Relaxed structures from a DFT study of Se on N's site in Si3N4 (P31c)

They can include metastable forms and reference structures, such as a clean host or a free molecule. Learned potentials proposed many of the starting structures, and made any amorphous part.

A periodic cell (N47SeSi36, charge -2, atomic moments summing to 0.5 μB), relaxed in r2SCAN:
84
Lattice="3.8763 -6.7139 5.6197 -7.7525 0 5.6197 -3.8763 -6.7139 -5.6197" pbc="T T T"
N -3.852 -6.724 -3.972
N -6.328 -6.644 -2.614
N -2.566 -4.61 -2.582
N -2.638 -8.815 -2.49
N -1.362 -11.148 -1.353
N -5.297 -9.056 -1.415
N -8.803 -6.448 -1.26
N -1.001 -6.385 -1.261
N -5.551 -4.372 -1.25
N -1.137 -2.624 -1.281
N -3.883 -6.666 -1.203
Si -5.498 -6.115 -1.173
Si -2.551 -5.596 -1.155
Si -3.614 -8.444 -0.999
Si -6.203 -9.568 -0.014
Si -7.984 -7.261 0.024
Si -0.228 -7.264 0.026
Si -5.215 -3.25 0.004
Si -2.292 -2.88 -0.009
Se -3.605 -10.506 0.099
Si -1.39 -10.009 0.099
N -6.346 -6.708 0.218
N -2.657 -4.561 0.217
Si -2.536 -7.909 1.397
N -1.02 -6.938 1.527
N -5.01 -4.059 1.542
N -1.672 -2.294 1.497
N -1.067 -10.844 1.627
N -5.696 -8.995 1.59
Si -5.506 -7.27 1.642
N -8.781 -7.011 1.56
Si -3.55 -5.024 1.638
Si -1.616 -0.56 1.64
Si 0.371 -11.747 1.669
Si -10.306 -7.855 1.707
N -3.884 -6.703 1.652
N -7.725 -4.461 2.486
N 0.015 -4.411 2.598
N -3.888 -11.185 2.711
Si -2.285 -10.519 2.825
Si -5.244 -10.121 2.845
Si -7.968 -6.146 2.825
Si -0.228 -6.119 2.819
Si -6.155 -3.814 2.814
Si -9.074 -3.434 2.809
Si -1.378 -3.367 2.828
Si -4.103 -12.871 2.851
N -2.69 -8.833 2.943
Si 1.622 -3.791 2.911
N -6.481 -11.327 3.021
N -6.323 -6.655 3.031
N 1.424 -6.675 3.028
N -2.617 -4.589 3.015
N -6.526 -2.126 3.026
N -1.053 -6.438 4.332
N -5.049 -9.278 4.359
Si -3.545 -8.391 4.396
N -3.876 -6.696 4.45
Si 2.307 -6.125 4.429
Si -2.562 -5.579 4.439
N -5.574 -4.386 4.359
Si -6.437 -12.303 4.457
Si -5.503 -6.124 4.456
Si -7.412 -1.715 4.474
N -7.759 -8.951 5.345
N 0.015 -8.93 5.309
N -3.925 -2.226 5.348
Si -6.186 -9.591 5.633
Si -0.199 -7.234 5.611
Si -5.241 -3.275 5.657
N -2.619 -8.796 5.814
N -6.321 -6.732 5.836
N 1.461 -6.737 5.809
N -2.732 -4.558 5.814
N -6.494 -11.295 5.854
N -6.527 -2.134 5.885
N -5.553 -9.017 7.165
N -1.014 -6.992 7.152
N -5.052 -4.085 7.179
Si -2.551 -7.816 7.253
Si -5.508 -7.279 7.264
N -3.874 -6.701 7.272
Si -3.574 -4.99 7.272
N -3.84 -6.747 10.084

A periodic cell (N47SeSi36, charge -5), relaxed in r2SCAN:
84
Lattice="3.8763 -6.7139 5.6197 -7.7525 0 5.6197 -3.8763 -6.7139 -5.6197" pbc="T T T"
N -3.833 -6.728 -4.014
N -2.705 -8.869 -2.658
N -6.314 -6.628 -2.632
N -2.575 -4.588 -2.606
N -1.447 -11.136 -1.377
N -5.22 -8.969 -1.446
N -8.786 -6.463 -1.267
N -0.994 -6.353 -1.283
N -5.522 -4.366 -1.255
N -1.129 -2.625 -1.287
N -3.838 -6.642 -1.225
Si -5.444 -6.123 -1.19
Si -2.552 -5.572 -1.166
Si -3.432 -8.482 -0.886
Si -5.97 -9.657 0.004
Si -7.927 -7.3 0.003
Si -0.259 -7.276 0.013
Si -5.216 -3.243 -0.006
Si -2.293 -2.86 -0.004
Se -3.851 -10.805 0.052
Si -1.606 -9.776 0.112
N -6.316 -6.69 0.209
N -2.649 -4.538 0.215
Si -2.673 -8.119 1.391
N -8.758 -7.013 1.528
N -1.092 -6.981 1.479
N -4.996 -4.027 1.539
N -1.661 -2.292 1.492
Si 0.329 -11.737 1.643
N -1.109 -10.874 1.586
Si -10.293 -7.87 1.647
Si -5.476 -7.26 1.638
Si -1.595 -0.563 1.635
N -5.708 -8.979 1.653
N -3.903 -6.643 1.738
Si -3.534 -5.012 1.657
N -7.722 -4.451 2.468
N -0.003 -4.467 2.493
N -3.87 -11.141 2.804
Si -2.265 -10.446 2.802
Si -0.286 -6.166 2.757
Si -7.968 -6.146 2.803
Si -6.147 -3.809 2.799
Si -9.077 -3.431 2.798
Si -4.076 -12.83 2.851
Si -5.238 -10.104 2.877
Si 1.587 -3.808 2.862
Si -1.31 -3.34 2.853
N -6.472 -11.339 3.016
N 1.387 -6.71 3.019
N -6.336 -6.646 3.028
N -2.599 -4.553 3.028
N -6.521 -2.125 3.023
N -2.663 -8.796 3.118
N -1.094 -6.498 4.292
N -5.562 -4.379 4.336
N -5.067 -9.277 4.404
Si 2.281 -6.092 4.409
Si -2.578 -5.586 4.424
Si -6.427 -12.312 4.457
Si -3.567 -8.39 4.476
N -3.901 -6.699 4.49
Si -5.516 -6.119 4.452
Si -7.404 -1.706 4.456
N 0.009 -8.911 5.317
N -7.749 -8.942 5.355
N -3.801 -2.257 5.351
Si -6.222 -9.596 5.645
Si -0.198 -7.202 5.599
Si -5.146 -3.271 5.626
N 1.484 -6.78 5.786
N -6.339 -6.711 5.836
N -2.815 -4.595 5.797
N -6.447 -2.111 5.799
N -6.483 -11.306 5.85
N -2.633 -8.807 5.879
N -5.55 -9.014 7.165
N -1.007 -6.974 7.158
N -5.054 -4.098 7.151
Si -2.543 -7.803 7.274
Si -5.529 -7.276 7.259
N -3.886 -6.711 7.295
Si -3.589 -4.995 7.269
N -3.85 -6.74 10.065

A periodic cell (N47SeSi36, charge -4, atomic moments summing to 0.4 μB), relaxed in r2SCAN:
84
Lattice="3.8763 -6.7139 5.6197 -7.7525 0 5.6197 -3.8763 -6.7139 -5.6197" pbc="T T T"
N -3.842 -6.728 -4.003
N -2.679 -8.839 -2.574
N -6.325 -6.628 -2.634
N -2.569 -4.59 -2.602
N -5.269 -8.967 -1.457
N -1.428 -11.12 -1.333
N -8.797 -6.474 -1.266
N -0.997 -6.367 -1.281
N -1.126 -2.623 -1.284
N -3.869 -6.622 -1.246
Si -5.478 -6.117 -1.188
Si -2.55 -5.576 -1.17
N -5.545 -4.367 -1.237
Si -3.543 -8.427 -0.947
Se -3.796 -10.698 0.033
Si -6.03 -9.637 0.001
Si -7.945 -7.298 0.012
Si -0.232 -7.27 0.006
Si -5.212 -3.247 0.009
Si -2.29 -2.87 -0.01
Si -1.498 -9.862 0.147
N -6.329 -6.694 0.213
N -2.646 -4.55 0.212
Si -2.615 -8.075 1.326
N -8.765 -7.016 1.541
N -1.066 -6.972 1.476
N -4.995 -4.045 1.548
N -1.665 -2.29 1.487
N -1.102 -10.873 1.617
N -5.693 -8.984 1.637
Si -5.482 -7.264 1.635
Si -3.53 -5.026 1.646
Si -1.606 -0.561 1.635
Si 0.345 -11.742 1.652
Si -10.298 -7.863 1.674
N -3.883 -6.678 1.679
N -7.72 -4.454 2.474
N -0.001 -4.441 2.524
Si -4.094 -12.854 2.849
N -3.887 -11.168 2.762
Si -2.281 -10.498 2.833
Si -7.963 -6.146 2.807
Si -0.273 -6.148 2.766
Si -6.147 -3.81 2.81
Si -9.071 -3.429 2.802
Si -1.343 -3.345 2.838
Si -5.24 -10.111 2.871
Si 1.592 -3.796 2.897
N -6.477 -11.336 3.024
N -2.692 -8.832 3.021
N 1.402 -6.678 3.02
N -6.323 -6.642 3.024
N -2.604 -4.569 3.028
N -6.521 -2.122 3.021
N -1.079 -6.481 4.299
N -5.055 -9.281 4.391
Si -3.553 -8.396 4.429
Si 2.287 -6.094 4.426
Si -2.573 -5.592 4.43
N -5.564 -4.383 4.35
Si -6.429 -12.31 4.463
N -3.891 -6.705 4.465
Si -5.506 -6.122 4.451
Si -7.403 -1.705 4.463
N -7.738 -8.946 5.343
N 0.013 -8.924 5.308
N -3.832 -2.257 5.36
Si -6.2 -9.596 5.643
Si -0.201 -7.222 5.597
Si -5.173 -3.274 5.646
N -2.623 -8.802 5.845
N 1.47 -6.768 5.793
N -6.324 -6.716 5.836
N -2.796 -4.592 5.803
N -6.47 -2.119 5.834
N -6.479 -11.304 5.857
N -1.012 -6.979 7.148
N -5.549 -9.012 7.169
N -5.054 -4.091 7.177
Si -2.548 -7.808 7.258
Si -5.519 -7.274 7.263
N -3.881 -6.706 7.287
Si -3.585 -4.992 7.276
N -3.85 -6.737 10.07

A periodic cell (N47SeSi36, charge +1), relaxed in r2SCAN:
84
Lattice="3.8763 -6.7139 5.6197 -7.7525 0 5.6197 -3.8763 -6.7139 -5.6197" pbc="T T T"
Se -3.866 -6.714 -3.979
N -2.552 -8.95 -2.524
N -6.456 -6.744 -2.524
N -2.597 -4.466 -2.526
N -5.012 -9.344 -1.309
N -1.023 -6.396 -1.307
N -5.569 -4.418 -1.307
N -1.673 -11.164 -1.239
Si -3.546 -8.427 -1.18
N -3.868 -6.72 -1.175
N -8.814 -6.396 -1.237
Si -5.507 -6.146 -1.179
Si -2.551 -5.588 -1.18
N -1.117 -2.596 -1.237
Si -1.358 -9.942 -0.044
Si -6.143 -9.617 -0.017
Si -7.914 -7.283 -0.044
Si -0.222 -7.241 -0.016
Si -5.241 -3.3 -0.016
Si -2.334 -2.933 -0.044
N -2.641 -8.815 0.21
N -6.297 -6.736 0.21
N -2.668 -4.609 0.208
N -1.159 -10.645 1.543
N -5.554 -9.029 1.514
N -8.624 -7.105 1.542
N -1.024 -7.026 1.516
N -5.025 -4.102 1.516
N -1.826 -2.408 1.543
Si -2.556 -7.835 1.636
Si -5.489 -7.299 1.637
N -3.868 -6.719 1.647
Si -3.559 -5.025 1.636
Si 0.378 -11.327 1.685
Si -9.981 -8.098 1.685
Si -2.004 -0.737 1.685
N -3.88 -11.179 2.492
N -7.724 -4.48 2.491
N -0.004 -4.501 2.491
Si -4.182 -12.844 2.835
Si -2.324 -10.502 2.814
Si -5.225 -10.134 2.8
Si -7.917 -6.166 2.813
Si -0.232 -6.187 2.802
Si 1.591 -3.932 2.833
Si -6.148 -3.836 2.802
Si -1.367 -3.491 2.811
Si -9.014 -3.386 2.836
N -6.483 -11.318 3.033
N -2.667 -8.83 3.032
N -6.296 -6.704 3.032
N 1.422 -6.688 3.033
N -2.643 -4.625 3.032
N -6.541 -2.154 3.035
N -5.027 -9.291 4.311
N -1.064 -6.435 4.312
N -5.516 -4.431 4.312
Si -3.551 -8.403 4.448
Si -5.486 -6.154 4.45
Si -6.454 -12.274 4.485
N -3.869 -6.72 4.477
Si 2.234 -6.181 4.484
Si -2.571 -5.602 4.45
Si -7.387 -1.702 4.485
N -0.025 -8.981 5.26
N -7.749 -8.918 5.261
N -3.833 -2.261 5.261
Si -6.156 -9.519 5.579
Si -0.302 -7.301 5.58
Si -5.148 -3.342 5.583
N -6.509 -11.193 5.833
N -2.633 -8.843 5.835
N 1.325 -6.77 5.832
N -6.326 -6.73 5.836
N -2.646 -4.587 5.836
N -6.42 -2.197 5.831
N -5.553 -9.009 7.153
N -1.045 -7.036 7.153
N -5.003 -4.117 7.156
Si -2.572 -7.859 7.267
Si -5.502 -7.273 7.267
N -3.869 -6.722 7.271
Si -3.528 -5.031 7.266
N -3.869 -6.719 10.067

A periodic cell (N47SeSi36, charge -1), relaxed in r2SCAN:
84
Lattice="3.8763 -6.7139 5.6197 -7.7525 0 5.6197 -3.8763 -6.7139 -5.6197" pbc="T T T"
Se -3.716 -6.818 -3.966
N -6.437 -6.71 -2.55
N -2.627 -4.456 -2.546
N -2.732 -8.861 -2.39
N -1.637 -11.12 -1.304
N -5.089 -9.32 -1.264
N -1.029 -6.363 -1.301
N -5.584 -4.396 -1.313
N -1.137 -2.581 -1.26
N -8.812 -6.396 -1.248
Si -5.531 -6.12 -1.179
Si -2.572 -5.566 -1.192
Si -3.646 -8.381 -1.091
N -3.908 -6.664 -1.101
Si -1.405 -9.931 -0.069
Si -6.193 -9.634 0.014
Si -7.951 -7.288 -0.013
Si -0.236 -7.232 -0.021
Si -5.224 -3.294 -0.023
Si -2.318 -2.907 -0.03
N -6.319 -6.735 0.201
N -2.666 -4.583 0.206
N -2.686 -8.804 0.264
N -1.185 -10.651 1.518
N -5.569 -9.019 1.528
N -8.641 -7.038 1.549
N -1.026 -6.991 1.518
N -5.021 -4.095 1.515
N -1.827 -2.371 1.55
Si -5.507 -7.284 1.637
Si -3.546 -5.007 1.639
Si 0.336 -11.403 1.654
Si -2.554 -7.811 1.663
N -3.876 -6.702 1.67
Si -1.899 -0.668 1.661
Si -9.653 -8.436 1.813
N -3.896 -11.172 2.495
N -7.733 -4.452 2.5
N 0.053 -4.442 2.491
Si 1.723 -3.778 2.713
Si -4.171 -12.851 2.825
Si -2.333 -10.494 2.797
Si -5.254 -10.14 2.799
Si -7.929 -6.137 2.806
Si -0.194 -6.124 2.784
Si -6.143 -3.837 2.824
Si -9.053 -3.375 2.82
Si -1.318 -3.447 2.822
N -6.509 -11.329 3.002
N -2.668 -8.821 3.047
N -6.3 -6.675 3.029
N 1.423 -6.71 3.026
N -2.603 -4.614 3.018
N -6.505 -2.162 3.047
N -5.046 -9.29 4.312
N -1.034 -6.422 4.297
N -5.508 -4.426 4.315
Si 2.246 -6.134 4.442
Si -2.545 -5.597 4.434
Si -6.464 -12.274 4.472
Si -3.561 -8.406 4.46
N -3.857 -6.715 4.479
Si -5.48 -6.133 4.456
Si -7.388 -1.699 4.486
N -0.014 -8.964 5.261
N -7.791 -8.908 5.26
N -3.88 -2.287 5.337
Si -6.192 -9.502 5.584
Si -0.264 -7.278 5.57
Si -5.218 -3.382 5.699
N -6.53 -11.18 5.81
N -2.628 -8.868 5.83
N -6.327 -6.789 5.798
N 1.352 -6.729 5.812
N -2.591 -4.619 5.841
N -6.478 -2.207 5.824
N -5.091 -4.582 6.988
N -5.567 -8.998 7.141
N -1.026 -7.043 7.14
Si -3.519 -5.138 7.217
Si -2.53 -7.91 7.271
Si -5.486 -7.252 7.251
N -3.816 -6.82 7.274
N -3.874 -6.71 10.04

A periodic cell (N47SeSi36, atomic moments summing to 0.5 μB), relaxed in r2SCAN:
84
Lattice="3.8763 -6.7139 5.6197 -7.7525 0 5.6197 -3.8763 -6.7139 -5.6197" pbc="T T T"
Se -3.768 -6.81 -3.974
N -2.572 -8.97 -2.478
N -6.431 -6.724 -2.548
N -2.607 -4.471 -2.539
N -5.034 -9.338 -1.296
N -8.803 -6.381 -1.263
N -1.017 -6.383 -1.311
N -5.569 -4.412 -1.307
N -1.152 -2.57 -1.258
N -1.682 -11.177 -1.228
Si -3.559 -8.429 -1.169
N -3.865 -6.716 -1.157
Si -5.496 -6.141 -1.192
Si -2.552 -5.585 -1.19
Si -1.369 -9.951 -0.041
Si -6.169 -9.607 -0.009
Si -7.915 -7.242 -0.043
Si -0.225 -7.24 -0.024
Si -5.243 -3.3 -0.012
Si -2.337 -2.924 -0.039
N -2.655 -8.823 0.229
N -6.283 -6.727 0.195
N -2.672 -4.604 0.205
N -1.16 -10.669 1.539
N -5.564 -9.019 1.519
N -1.03 -7.025 1.513
N -8.646 -6.933 1.497
N -5.024 -4.093 1.525
N -1.84 -2.407 1.548
Si -2.562 -7.834 1.642
Si -5.498 -7.286 1.635
Si -3.56 -5.021 1.636
Si 0.361 -11.412 1.669
Si -9.706 -8.28 1.704
N -3.871 -6.716 1.653
Si -1.919 -0.714 1.674
N -3.883 -11.172 2.482
N -0.015 -4.502 2.508
N -7.715 -4.431 2.524
Si -4.164 -12.845 2.816
Si -2.322 -10.505 2.807
Si -5.238 -10.137 2.796
Si -0.236 -6.187 2.803
Si -7.917 -6.114 2.801
Si 1.586 -3.94 2.844
Si -6.132 -3.812 2.834
Si -1.371 -3.481 2.818
Si -9.044 -3.374 2.828
N -6.5 -11.314 3.021
N -2.67 -8.831 3.037
N -6.297 -6.673 3.027
N 1.414 -6.698 3.033
N -2.643 -4.627 3.033
N -6.521 -2.134 3.04
N -5.037 -9.295 4.311
N -1.061 -6.436 4.319
N -5.492 -4.412 4.335
Si -6.454 -12.275 4.474
Si -3.559 -8.406 4.453
N -3.871 -6.721 4.479
Si 2.239 -6.187 4.479
Si -5.485 -6.13 4.453
Si -2.572 -5.6 4.452
Si -7.402 -1.697 4.477
N -0.031 -8.978 5.261
N -7.766 -8.919 5.26
N -3.847 -2.236 5.276
Si -6.174 -9.522 5.582
Si -0.286 -7.299 5.586
Si -5.177 -3.313 5.655
N -6.527 -11.194 5.818
N -2.639 -8.853 5.836
N 1.342 -6.774 5.831
N -6.329 -6.738 5.823
N -2.653 -4.584 5.839
N -6.484 -2.209 5.813
N -5.563 -9.002 7.143
N -1.044 -7.029 7.144
N -5.07 -4.283 7.139
Si -2.564 -7.867 7.265
Si -5.504 -7.268 7.259
N -3.86 -6.748 7.264
Si -3.543 -5.059 7.259
N -3.871 -6.711 10.044

A periodic cell (N47SeSi36, charge +3), relaxed in r2SCAN:
84
Lattice="3.8763 -6.7139 5.6197 -7.7525 0 5.6197 -3.8763 -6.7139 -5.6197" pbc="T T T"
Se -3.869 -6.715 -3.674
N -2.536 -8.978 -2.525
N -6.505 -6.741 -2.526
N -2.583 -4.422 -2.526
N -3.875 -6.714 -1.592
N -5.029 -9.359 -1.317
N -1.007 -6.388 -1.315
N -5.589 -4.393 -1.317
N -1.677 -11.159 -1.224
Si -3.55 -8.512 -1.216
N -8.822 -6.394 -1.224
Si -5.595 -6.097 -1.217
Si -2.481 -5.532 -1.216
N -1.126 -2.588 -1.224
Si -1.359 -9.913 -0.062
Si -7.903 -7.294 -0.062
Si -2.364 -2.934 -0.062
Si -6.152 -9.631 -0.003
Si -0.21 -7.228 -0.002
Si -5.263 -3.283 -0.003
N -2.647 -8.767 0.184
N -6.266 -6.75 0.184
N -2.711 -4.624 0.184
N -1.185 -10.621 1.534
N -5.575 -9.033 1.524
N -8.603 -7.091 1.535
N -1.017 -7.028 1.525
N -3.876 -6.714 1.536
N -5.032 -4.08 1.526
N -1.837 -2.43 1.535
Si -2.553 -7.815 1.634
Si -5.49 -7.309 1.633
Si -3.583 -5.017 1.634
Si 0.372 -11.207 1.705
Si -9.89 -8.147 1.705
Si -2.106 -0.789 1.705
N -3.903 -11.165 2.49
N -7.716 -4.465 2.49
N -0.008 -4.513 2.489
Si -4.236 -12.817 2.829
Si -2.359 -10.473 2.802
Si -5.25 -10.13 2.82
Si -0.23 -6.196 2.82
Si -7.888 -6.148 2.803
Si 1.59 -3.975 2.829
Si -6.146 -3.816 2.821
Si -1.379 -3.522 2.802
Si -8.98 -3.35 2.829
N -2.691 -8.806 3.027
N -6.279 -6.695 3.028
N -2.657 -4.642 3.028
N -6.496 -11.338 3.077
N 1.439 -6.67 3.076
N -6.57 -2.133 3.077
N -5.032 -9.287 4.321
N -1.067 -6.427 4.322
N -5.525 -4.426 4.322
Si -3.563 -8.394 4.459
N -3.875 -6.715 4.485
Si -5.486 -6.145 4.459
Si -2.577 -5.604 4.46
Si -6.437 -12.257 4.556
Si 2.206 -6.161 4.556
Si -7.395 -1.724 4.556
N -0.044 -8.971 5.258
N -7.746 -8.904 5.259
N -3.836 -2.267 5.258
Si -6.152 -9.492 5.589
Si -0.331 -7.296 5.591
Si -5.142 -3.354 5.59
N -6.507 -11.174 5.879
N -2.654 -8.833 5.853
N 1.303 -6.763 5.879
N -6.321 -6.713 5.852
N -2.651 -4.596 5.853
N -6.421 -2.205 5.879
N -5.563 -8.985 7.164
N -1.065 -7.041 7.165
N -4.997 -4.115 7.166
Si -2.59 -7.86 7.294
Si -5.51 -7.255 7.293
Si -3.526 -5.028 7.293
N -3.876 -6.714 7.369
N -3.875 -6.714 10.426

A periodic cell (N47SeSi36, charge +2, atomic moments summing to 0.7 μB), relaxed in r2SCAN:
84
Lattice="3.8763 -6.7139 5.6197 -7.7525 0 5.6197 -3.8763 -6.7139 -5.6197" pbc="T T T"
Se -3.864 -6.716 -3.937
N -2.559 -8.95 -2.521
N -6.471 -6.735 -2.521
N -2.596 -4.456 -2.522
N -5.022 -9.348 -1.304
N -3.874 -6.714 -1.303
N -1.02 -6.387 -1.302
N -5.583 -4.405 -1.303
N -1.682 -11.155 -1.231
Si -3.555 -8.448 -1.186
N -8.817 -6.392 -1.23
Si -5.536 -6.125 -1.186
Si -2.533 -5.569 -1.185
N -1.126 -2.594 -1.23
Si -1.363 -9.926 -0.045
Si -6.15 -9.62 -0.005
Si -7.912 -7.284 -0.044
Si -0.221 -7.231 -0.004
Si -5.254 -3.291 -0.005
Si -2.35 -2.933 -0.044
N -2.648 -8.795 0.206
N -6.29 -6.737 0.206
N -2.687 -4.611 0.207
N -1.173 -10.63 1.545
N -5.567 -9.027 1.524
N -8.619 -7.095 1.546
N -1.026 -7.023 1.525
N -5.031 -4.09 1.526
N -1.834 -2.415 1.546
Si -2.558 -7.825 1.641
Si -5.496 -7.3 1.641
N -3.876 -6.714 1.602
Si -3.572 -5.018 1.641
Si 0.373 -11.267 1.697
Si -9.943 -8.116 1.697
Si -2.057 -0.759 1.697
N -3.892 -11.168 2.496
N -7.724 -4.473 2.496
N -0.01 -4.501 2.496
Si -4.2 -12.828 2.835
Si -2.341 -10.487 2.817
Si -5.236 -10.127 2.814
Si -7.909 -6.156 2.818
Si -0.24 -6.186 2.814
Si 1.582 -3.938 2.835
Si -6.15 -3.829 2.815
Si -1.376 -3.499 2.817
Si -9.008 -3.375 2.835
N -2.68 -8.816 3.037
N -6.293 -6.699 3.037
N -2.653 -4.628 3.038
N -6.492 -11.319 3.059
N 1.421 -6.677 3.059
N -6.555 -2.145 3.059
N -5.032 -9.285 4.323
N -1.069 -6.428 4.324
N -5.523 -4.427 4.323
Si -6.438 -12.255 4.518
Si -3.558 -8.396 4.46
N -3.875 -6.714 4.494
Si 2.205 -6.163 4.518
Si -5.49 -6.148 4.46
Si -2.578 -5.599 4.46
Si -7.393 -1.723 4.518
N -0.036 -8.976 5.265
N -7.754 -8.908 5.265
N -3.837 -2.258 5.266
Si -6.159 -9.5 5.589
Si -0.321 -7.299 5.59
Si -5.146 -3.344 5.59
N -2.644 -8.834 5.85
N -6.326 -6.721 5.85
N -6.51 -11.179 5.855
N 1.309 -6.764 5.855
N -2.656 -4.588 5.85
N -6.424 -2.199 5.854
N -5.562 -8.995 7.165
N -1.057 -7.036 7.166
N -5.006 -4.11 7.167
Si -2.582 -7.857 7.287
Si -5.512 -7.263 7.287
N -3.876 -6.714 7.342
Si -3.532 -5.022 7.287
N -3.875 -6.714 10.232

A periodic cell (N47SeSi36, atomic moments summing to 0.5 μB), relaxed in r2SCAN:
84
Lattice="3.8763 -6.7139 5.6197 -7.7525 0 5.6197 -3.8763 -6.7139 -5.6197" pbc="T T T"
N -3.788 -6.725 -4.021
N -2.582 -8.852 -2.65
N -6.319 -6.644 -2.565
N -2.564 -4.617 -2.585
Si -3.918 -8.251 -1.707
N -1.537 -11.209 -1.339
N -8.756 -6.38 -1.26
N -1.013 -6.421 -1.252
N -1.143 -2.632 -1.281
N -3.903 -6.619 -1.163
Si -2.537 -5.595 -1.154
N -5.589 -4.356 -1.233
Si -5.529 -6.065 -1.135
Si -1.079 -10.195 -0.023
Si -6.222 -9.617 -0.006
Si -7.948 -7.254 -0.002
Si -0.201 -7.258 0.026
Si -5.219 -3.244 0.027
Si -2.31 -2.901 -0.023
Se -2.994 -9.174 0.244
N -6.318 -6.722 0.239
N -2.664 -4.587 0.217
N -5.629 -9.032 1.549
N -8.742 -7.005 1.524
N -5.015 -4.08 1.545
N -1.714 -2.387 1.504
N -1.08 -10.85 1.6
Si -10.242 -7.852 1.587
N -1 -7.003 1.565
Si -3.571 -5.017 1.634
Si 0.375 -11.764 1.681
Si -5.517 -7.303 1.66
N -3.894 -6.703 1.696
Si -2.529 -7.738 1.833
Si -1.53 -0.674 1.776
N -3.856 -11.154 2.526
N -7.716 -4.492 2.509
N 0.03 -4.485 2.554
Si -4.072 -12.845 2.822
Si -2.27 -10.517 2.836
Si -5.229 -10.151 2.818
Si -7.958 -6.175 2.83
Si -6.152 -3.831 2.821
Si 1.614 -3.832 2.824
Si -9.058 -3.453 2.816
Si -1.398 -3.514 2.77
Si -0.179 -6.168 2.864
N -6.487 -11.324 3.028
N -2.621 -4.696 3.013
N -6.513 -2.15 3.044
N -2.588 -8.822 3.144
N 1.436 -6.754 3.06
N -6.322 -6.715 3.059
N -5.537 -4.419 4.345
N -1.338 -2.65 4.254
Si -6.426 -12.32 4.445
N -5.009 -9.34 4.354
N -0.991 -6.403 4.391
Si -3.544 -8.425 4.522
N -3.86 -6.732 4.497
Si 2.289 -6.215 4.479
Si -5.486 -6.148 4.471
Si -2.539 -5.614 4.478
Si -7.416 -1.732 4.456
N -7.704 -8.937 5.323
N 0.004 -8.942 5.305
N -3.898 -2.23 5.32
Si -6.132 -9.588 5.633
Si -5.217 -3.295 5.622
Si -0.159 -7.258 5.666
N -6.606 -11.263 5.809
N -2.678 -4.588 5.845
N -6.494 -2.15 5.824
N -2.628 -8.829 5.902
N 1.496 -6.778 5.897
N -6.31 -6.737 5.866
N -5.025 -4.117 7.147
N -5.518 -9.041 7.159
N -1 -7.009 7.181
Si -2.529 -7.828 7.301
Si -5.481 -7.305 7.286
N -3.857 -6.721 7.298
Si -3.557 -5.022 7.274
N -3.83 -6.757 10.078

A periodic cell (N47SeSi36, atomic moments summing to 0.5 μB), relaxed in r2SCAN:
84
Lattice="3.8763 -6.7139 5.6197 -7.7525 0 5.6197 -3.8763 -6.7139 -5.6197" pbc="T T T"
N -3.854 -6.767 -3.994
N -2.64 -8.86 -2.648
N -6.318 -6.686 -2.623
N -2.582 -4.636 -2.608
N -1.561 -11.188 -1.358
N -5.169 -9.266 -1.418
Si -3.71 -8.356 -1.416
N -8.769 -6.405 -1.294
N -1.035 -6.45 -1.277
N -5.565 -4.401 -1.261
N -1.162 -2.634 -1.308
N -3.899 -6.675 -1.235
Si -5.53 -6.119 -1.181
Si -2.548 -5.605 -1.172
Si -6.222 -9.633 -0.068
Si -1.118 -10.191 -0.029
Si -7.975 -7.279 -0.029
Si -0.21 -7.287 0.003
Si -5.238 -3.253 -0.01
Si -2.32 -2.894 -0.046
N -6.344 -6.745 0.191
N -2.687 -4.578 0.188
Se -2.951 -9.114 0.422
N -5.64 -9.051 1.506
N -8.781 -7.027 1.501
N -0.94 -7.007 1.541
N -5.05 -4.063 1.512
N -1.682 -2.325 1.469
N -1.093 -10.888 1.577
Si -10.288 -7.869 1.58
Si -5.536 -7.309 1.619
N -3.946 -6.663 1.634
Si -3.61 -4.984 1.609
Si -1.622 -0.595 1.615
Si 0.36 -11.795 1.661
Si -2.482 -7.48 2.164
N -3.862 -11.183 2.511
N -7.743 -4.504 2.485
N 0.018 -4.46 2.511
Si -1.39 -3.463 2.737
Si -4.084 -12.87 2.796
Si -2.278 -10.543 2.826
Si -5.24 -10.17 2.783
Si -7.982 -6.191 2.802
Si -0.156 -6.148 2.818
Si -6.179 -3.838 2.791
Si 1.609 -3.842 2.788
Si -9.08 -3.461 2.79
N -6.495 -11.347 2.98
N -6.353 -6.738 3.021
N 1.46 -6.723 3.005
N -2.668 -4.577 2.979
N -6.532 -2.156 3.031
N -2.604 -8.873 3.179
N -5.038 -9.378 4.333
Si -2.547 -5.681 4.328
N -5.565 -4.434 4.311
Si -6.431 -12.331 4.407
N -0.931 -6.347 4.37
Si -5.514 -6.166 4.431
Si 2.291 -6.194 4.414
Si -7.432 -1.74 4.438
Si -3.583 -8.464 4.526
N -3.906 -6.766 4.484
N -7.72 -8.967 5.289
N -0.009 -8.938 5.285
N -3.907 -2.248 5.268
Si -6.157 -9.624 5.611
Si -0.192 -7.248 5.622
Si -5.226 -3.31 5.583
N -2.677 -4.616 5.746
N -6.599 -11.308 5.799
N -6.321 -6.759 5.824
N 1.458 -6.743 5.813
N -6.511 -2.165 5.812
N -2.653 -8.854 5.896
N -5.54 -9.055 7.13
N -5.021 -4.117 7.115
Si -5.484 -7.313 7.235
N -1.008 -7.029 7.152
Si -3.542 -5.035 7.196
Si -2.539 -7.844 7.281
N -3.858 -6.732 7.257
N -3.841 -6.761 10.066
